Computed properties of As3Ga2AlN6 (Cm)

This crystal was modelled from In3Ga2AlN6 (Cm; itself made from InN by substitution) by replacing In by As.

Method
VASP relaxed the cell in PBEsol, with PBE PAW potentials (N, Al, Ga_d, As), a 520 eV cutoff, Gaussian smearing of 0.02 eV. A copy was also relaxed with the machine-learned potential SevenNet-l3i5+D3(BJ).

Computing times, on virtual CPUs of a shared server
Method | k-points | One run
PBEsol (VASP) | 8×8×3 | 2.9 min on 2 CPUs
LAK (VASP) | 8×8×3 | 5.5 min on 4 CPUs
SevenNet-l3i5+D3(BJ) | n/a | under 1 s on 1 CPU
One run is the wall time to compute the 12-atom cell from scratch, at fixed geometry with those k-points, plus any analysis of its bands, orbitals and charges, which differs between methods.

An atom moved by 1.0 Å as the cell relaxed, so its bonds may not be those that it was built with. The cell's proportions changed by 39% as it relaxed.

Structure
{"space_group": "Cm (No. 8)", "abc_angstrom": [12.452, 3.106, 8.302], "angles": [90, 93.36, 90], "sites": [["N", "2a", 0.8159, 0, 0.2107], ["N", "2a", 0.2342, 0, 0.9288], ["N", "2a", 0.5769, 0, 0.7369], ["N", "2a", 0.9189, 0, 0.5671], ["N", "2a", 0.198, 0, 0.5084], ["N", "2a", 0.5119, 0, 0.3064], ["Al", "2a", 0.155, 0, 0.7287], ["Ga", "2a", 0.7772, 0, 0.4436], ["Ga", "2a", 0.0446, 0, 0.4229], ["As", "2a", 0.6864, 0, 0.0447], ["As", "2a", 0.4316, 0, 0.7179], ["As", "2a", 0.4096, 0, 0.144]]}

Stability
At 0 K, SevenNet-l3i5+D3(BJ) finds no imaginary vibration in a supercell of 24 atoms.

Properties
Band gap (eV): PBEsol gives 1.07
Formation energy (eV/atom): PBEsol gives −0.178, SevenNet-l3i5+D3(BJ) gives −0.244
Volume per atom (Å³): PBEsol gives 13.35, SevenNet-l3i5+D3(BJ) gives 13.29
Bulk modulus (GPa): SevenNet-l3i5+D3(BJ) gives 94

In PBEsol the gap is indirect; the valence edge is mainly N p. LAK in the program VASP disagrees on the band gap, giving 1.53 eV.